Crystal record: ZrIrSi3 (I4mm)

ZrIrSi3 was modelled from LaIrSi3 (I4mm) by replacing La by Zr.

How was it computed?
VASP relaxed the cell in PBEsol, with PBE PAW potentials (Si, Zr_sv, Ir), a 450 eV cutoff, Gaussian smearing of 0.1 eV. A copy was also relaxed with the machine-learned potential PET-OMAD-S.

Computing times, on virtual CPUs of a shared server
Method | k-points | One run
PBEsol (VASP) | 9×9×9 | 45 s on 1 CPU
r2SCAN+rVV10 (VASP) | 9×9×9 | 3.7 min on 1 CPU
PET-OMAD-S | n/a | under 1 s on 1 CPU
One run is the wall time to compute the 5-atom cell from scratch, at fixed geometry with those k-points, plus any analysis of its bands, orbitals and charges, which differs between methods.

The thermal expansion is from quasi-harmonic theory to first order, for the perfect crystal. Against 85 measured crystals, PBEsol's mean coefficient was typically 8% off in insulators and 12% in metals, mostly too low, and one time in ten a quarter off or more. The phonons were computed in supercells, with k-meshes of their own and a smearing of 0.3 eV. The learned potential's expansion is only a rough guide: typically 10% off PBEsol's, and at times a third or more. A metal's electrons add a small part, which the learned potential leaves out. The heat capacity is that of harmonic phonons and any free electrons at the static lattice, with the work of expansion. Against 97 measured crystals, PBEsol's heat capacity was typically 1.5% off, and one time in ten 5% or more.

Where are the atoms?
The crystal is tetragonal (I4mm). Its primitive cell in fractional coordinates:
a, b, c = 4.06, 4.06, 5.601 Å; α, β, γ = 111.25°, 68.75°, 90°
Si 0.2325 0.2675 0.5349
Si 0.7325 0.7675 0.5349
Si 0.5866 0.4134 0.8267
Zr 0.0077 0.9923 0.9846
Ir 0.3511 0.6489 0.2978

What does the calculation predict?
Formation energy (eV/atom): PBEsol gives −0.600, PET-OMAD-S gives −0.623
Volume per atom (Å³): PBEsol gives 15.86, PET-OMAD-S gives 15.81
Mean linear thermal expansion coefficient at 300 K (10⁻⁶/K): PBEsol gives 13.48, PET-OMAD-S gives 15.44
Heat capacity at constant pressure at 300 K (J/(K·mol of atoms)): PBEsol gives 23.0, PET-OMAD-S gives 22.9

It has no band gap in PBEsol, and the states at the Fermi level are mainly Zr d and Ir d.

What is known of its stability?
At 0 K, PBEsol finds no imaginary vibration at the zone centre.